Relaxed structures: ReCoP

Films of ReCoP with (010) faces were cut to different thicknesses. Each has the bulk's composition, and bare surfaces. Indices refer to the conventional cell of the ordered crystal (Pnma). The in-plane lattice was held at the bulk's, and all atoms relaxed.

The (010) surface of ReCoP (Pnma), 3.8 Å film, relaxed in PBEsol (VASP):
12
Lattice="6.6406 0 0 0 5.5804 0 0 0 14.877" pbc="T T F"
Co 3.321 1.811 6.211
Co 6.64 4.601 6.211
P 0 1.135 6.305
P 3.321 3.926 6.305
Re 1.992 0 7.437
Re 4.649 0 7.44
Re 1.328 2.79 7.437
Re 5.312 2.79 7.44
P 3.32 1.655 8.572
P 0 4.445 8.572
Co 0.001 0.979 8.666
Co 3.319 3.77 8.666

The (010) surface of ReCoP (Pnma), 5.6 Å film, relaxed in PBEsol (VASP):
18
Lattice="6.6406 0 0 0 5.5804 0 0 0 16.7539" pbc="T T F"
P 0.719 1.374 6.413
P 2.601 4.164 6.413
Co 2.864 2.005 6.626
Re 5.373 2.594 6.606
Co 0.456 4.796 6.626
Re 4.588 5.384 6.606
Re 2.143 0.106 8.377
Co 6.245 0.843 8.377
P 4.108 1.442 8.377
Re 1.177 2.896 8.377
Co 3.716 3.634 8.377
P 5.853 4.232 8.377
Co 2.864 2.005 10.128
Re 5.373 2.594 10.148
Co 0.456 4.796 10.128
Re 4.588 5.384 10.148
P 0.719 1.374 10.341
P 2.601 4.164 10.341

The (010) surface of ReCoP (Pnma), 7.5 Å film, relaxed in PBEsol (VASP):
24
Lattice="6.6406 0 0 0 5.5804 0 0 0 18.6309" pbc="T T F"
P 0.714 1.356 6.405
P 2.606 4.146 6.405
Co 2.867 2.007 6.618
Co 0.453 4.797 6.618
Re 5.404 2.608 6.652
Re 4.557 5.398 6.652
Re 2.167 0.132 8.329
Re 1.154 2.923 8.329
Co 6.226 0.824 8.43
P 4.124 1.457 8.378
Co 3.735 3.614 8.43
P 5.837 4.247 8.378
Co 2.905 1.966 10.201
Co 0.415 4.757 10.201
P 0.803 1.333 10.253
Re 5.487 2.658 10.302
P 2.517 4.123 10.253
Re 4.474 5.448 10.302
Re 2.084 0.182 11.979
Co 6.187 0.783 12.013
Re 1.237 2.973 11.979
Co 3.774 3.573 12.013
P 4.034 1.434 12.226
P 5.926 4.224 12.226
